Relaxed structures: Bi2Te3

Biaxial strain was applied to Bi2Te3 in the (0001) plane. Positive strain is tensile. The atoms and the rest of the lattice relaxed, so that the only stress is the imposed one.

Bi2Te3 (R-3m), -0.5% biaxial strain in the (0001) plane, relaxed in PBE+D3(BJ) (Quantum ESPRESSO):
{"group": "R-3m", "cell": {"a": 4.361, "c": 30.304}, "sites": [["Bi", "6c", 0, 0, 0.4003], ["Te", "3a", 0, 0, 0], ["Te", "6c", 0, 0, 0.2088]]}

Bi2Te3 (R-3m), +0.5% biaxial strain in the (0001) plane, relaxed in PBE+D3(BJ) (Quantum ESPRESSO):
{"group": "R-3m", "cell": {"a": 4.405, "c": 29.972}, "sites": [["Bi", "6c", 0, 0, 0.4004], ["Te", "3a", 0, 0, 0], ["Te", "6c", 0, 0, 0.2087]]}

Bi2Te3 (R-3m), +1% biaxial strain in the (0001) plane, other dimensions held, relaxed in PBE+D3(BJ) (Quantum ESPRESSO):
{"group": "R-3m", "cell": {"a": 4.427, "c": 30.134}, "sites": [["Bi", "6c", 0, 0, 0.4001], ["Te", "3a", 0, 0, 0], ["Te", "6c", 0, 0, 0.2095]]}
